PbGe2Te3 (P-3m1)

The starting structure is that of PbSn2Se3 (P-3m1), with Se replaced by Te and Sn replaced by Ge.

How was it computed?
We optimised the atoms and lattice with plane-wave PBE in GPAW, keeping the symmetry. We then ran mBJ (VASP) on the result. For comparison we relaxed it with the machine-learned potential PET-MAD-S 1.6 and PBEsol (VASP).

Computing times, on virtual CPUs of a shared server
Method | k-points | One run
PBE (GPAW) | 6×6×2 | 42 s on 2 CPUs
PBEsol (VASP) | 6×6×2 | not given
mBJ (VASP) | 6×6×2 | not given
PET-MAD-S 1.6 | n/a | under 1 s on 1 CPU
One run is the wall time to compute the 6-atom cell from scratch, at fixed geometry with those k-points, plus any analysis of its bands, orbitals and charges, which differs between methods.

A machine-learned potential finds that this structure, once disturbed, distorts and gains at least 15 meV per atom. Spin-orbit coupling is left out of the properties listed below, though the crystal holds Pb and Te.

Where are the atoms?
data_PbGe2Te3
_symmetry_space_group_name_H-M 'P-3m1'
_symmetry_Int_Tables_number 164
_cell_length_a 4.353
_cell_length_b 4.353
_cell_length_c 10.832
_cell_angle_alpha 90
_cell_angle_beta 90
_cell_angle_gamma 120
loop_
_atom_site_label
_atom_site_fract_x
_atom_site_fract_y
_atom_site_fract_z
Ge1 0.6667 0.3333 0.3446
Te1 0.3333 0.6667 0.1909
Te2 0 0 0.5
Pb1 0 0 0

Ge has 6 Te at 3.01 to 3.03 Å.

What does the calculation predict?
Property | PBE | mBJ | PET-MAD-S 1.6 | PBEsol
Band gap (eV) | 0.51 | 0.71 | n/a | 0.35
Formation energy (eV/atom) | −0.168 | n/a | −0.166 | −0.175
Volume per atom (Å³) | 29.63 | n/a | 29.41 | 28.28
Bulk modulus (GPa) | 45 | n/a | 44 | 52
Harmonic-mean electron mass (m_e) | 0.100 | n/a | n/a | 0.081
Harmonic-mean hole mass (m_e) | 0.08 | n/a | n/a | 0.06
Shear modulus (GPa) | 34 | n/a | 29 | 38

In PBE the valence edge is mainly Te p and Ge s; the conduction edge is mainly Te s, Ge p and Pb p.

What is known of its stability?
The polar vibrations of monochalcogenides of Ge, Sn or Pb are sensitive to the pseudopotential, the basis and, with a narrow gap or none, the k-mesh. Under one functional, two programs can differ on them by tens of cm⁻¹, and even on whether the cell is stable, so a difference between methods needn't come from the functional. At 0 K, PBE finds it unstable, with imaginary vibration at the zone centre (down to 62i cm⁻¹).